Relaxed structures: Pt2Al3

One point defect at a time was put into Pt2Al3: Pt-on-Al antisite (11-fold site); Pt vacancy. The perfect cell has 45 atoms. Its lattice was held, and the atoms relaxed.

Pt2Al3 (P-3m1), relaxed in vdW-DF2 (VASP):
{"group": "P-3m1", "cell": {"a": 4.31, "c": 5.394}, "sites": [["Al", "1a", 0, 0, 0], ["Al", "2d", "1/3", "2/3", 0.351], ["Pt", "2d", "1/3", "2/3", 0.8208]]}

A neutral Pt-on-Al antisite (11-fold site) in Pt2Al3 (P-3m1), 45-atom cell, relaxed in r2SCAN (VASP):
{"group": "R3m", "cell": {"a": 12.62, "c": 15.583}, "sites": [["Al", "3a", 0, 0, 0.4389], ["Al", "3a", 0, 0, 0.7673], ["Al", "9b", 0.1093, 0.2186, 0.218], ["Al", "9b", 0.1105, 0.5553, 0.2242], ["Al", "9b", 0.111, 0.5555, 0.5528], ["Al", "9b", 0.2099, 0.1049, 0.0097], ["Al", "9b", 0.2209, 0.4418, 0.3393], ["Al", "9b", 0.222, 0.4441, 0.0083], ["Al", "18c", 0.0009, 0.3338, 0.4383], ["Pt", "3a", 0, 0, 0.0996], ["Pt", "3a", 0, 0, 0.2806], ["Pt", "3a", 0, 0, 0.6097], ["Pt", "3a", 0, 0, 0.9292], ["Pt", "9b", 0.218, 0.4361, 0.837], ["Pt", "9b", 0.2206, 0.4412, 0.4985], ["Pt", "9b", 0.2213, 0.4426, 0.1683], ["Pt", "18c", 0.0024, 0.3347, 0.6127]]}

A neutral Pt-on-Al antisite (11-fold site) in Pt2Al3 (P-3m1), 45-atom cell, relaxed in PBEsol (VASP):
{"group": "R3m", "cell": {"a": 12.608, "c": 15.561}, "sites": [["Al", "3a", 0, 0, 0.4386], ["Al", "3a", 0, 0, 0.7671], ["Al", "9b", 0.1091, 0.2182, 0.2168], ["Al", "9b", 0.1104, 0.5552, 0.2246], ["Al", "9b", 0.111, 0.222, 0.8865], ["Al", "9b", 0.2091, 0.1045, 0.0102], ["Al", "9b", 0.2208, 0.4416, 0.3395], ["Al", "9b", 0.2222, 0.4443, 0.0084], ["Al", "18c", 0.0009, 0.3339, 0.4381], ["Pt", "3a", 0, 0, 0.0998], ["Pt", "3a", 0, 0, 0.2798], ["Pt", "3a", 0, 0, 0.609], ["Pt", "3a", 0, 0, 0.929], ["Pt", "9b", 0.218, 0.4361, 0.8378], ["Pt", "9b", 0.2206, 0.4412, 0.4992], ["Pt", "9b", 0.2213, 0.4426, 0.1689], ["Pt", "18c", 0.0022, 0.3347, 0.6121]]}

A neutral Pt-on-Al antisite (11-fold site) in Pt2Al3 (P-3m1), 45-atom cell, relaxed in vdW-DF2 (VASP):
{"group": "R3m", "cell": {"a": 12.929, "c": 16.183}, "sites": [["Al", "3a", 0, 0, 0.1008], ["Al", "3a", 0, 0, 0.7737], ["Al", "9b", 0.1072, 0.2143, 0.5477], ["Al", "9b", 0.1097, 0.5548, 0.5584], ["Al", "9b", 0.1103, 0.2206, 0.2212], ["Al", "9b", 0.2085, 0.1042, 0.344], ["Al", "9b", 0.2207, 0.4413, 0.6714], ["Al", "9b", 0.2221, 0.4443, 0.3412], ["Al", "18c", 0.0015, 0.3335, 0.772], ["Pt", "3a", 0, 0, 0.2617], ["Pt", "3a", 0, 0, 0.4331], ["Pt", "3a", 0, 0, 0.6189], ["Pt", "3a", 0, 0, 0.9461], ["Pt", "9b", 0.2145, 0.4289, 0.1674], ["Pt", "9b", 0.2199, 0.4397, 0.8268], ["Pt", "9b", 0.2204, 0.4407, 0.4985], ["Pt", "18c", 0.0037, 0.3354, 0.9506]]}

A neutral Pt vacancy in Pt2Al3 (P-3m1), 45-atom cell, relaxed in PBEsol (VASP):
{"group": "R3m", "cell": {"a": 12.608, "c": 15.561}, "sites": [["Al", "3a", 0, 0, 0.1009], ["Al", "3a", 0, 0, 0.4379], ["Al", "3a", 0, 0, 0.7765], ["Al", "9b", 0.1089, 0.2177, 0.8844], ["Al", "9b", 0.1106, 0.2212, 0.5562], ["Al", "9b", 0.1107, 0.5553, 0.89], ["Al", "9b", 0.2213, 0.4426, 0.6724], ["Al", "9b", 0.2217, 0.1108, 0.3398], ["Al", "9b", 0.2221, 0.4441, 0.3407], ["Al", "18c", 0.001, 0.3341, 0.1047], ["Pt", "3a", 0, 0, 0.2765], ["Pt", "3a", 0, 0, 0.6129], ["Pt", "9b", 0.2212, 0.1106, 0.1659], ["Pt", "9b", 0.2217, 0.1108, 0.5012], ["Pt", "9b", 0.222, 0.111, 0.8358], ["Pt", "18c", 0.0008, 0.3356, 0.6107]]}

A neutral Pt vacancy in Pt2Al3 (P-3m1), 45-atom cell, relaxed in vdW-DF2 (VASP):
{"group": "R3m", "cell": {"a": 12.929, "c": 16.183}, "sites": [["Al", "3a", 0, 0, 0.1111], ["Al", "3a", 0, 0, 0.4286], ["Al", "3a", 0, 0, 0.7714], ["Al", "9b", 0.1104, 0.2207, 0.8894], ["Al", "9b", 0.1109, 0.5554, 0.2232], ["Al", "9b", 0.1109, 0.2218, 0.2152], ["Al", "9b", 0.221, 0.1105, 0.6726], ["Al", "9b", 0.2216, 0.1108, 0.3375], ["Al", "9b", 0.2217, 0.4434, 0.6745], ["Al", "18c", 0.0012, 0.3344, 0.4395], ["Pt", "3a", 0, 0, 0.6134], ["Pt", "3a", 0, 0, 0.953], ["Pt", "9b", 0.2205, 0.1102, 0.4938], ["Pt", "9b", 0.2206, 0.1103, 0.8302], ["Pt", "9b", 0.2206, 0.1103, 0.167], ["Pt", "18c", 0.0018, 0.3336, 0.283]]}
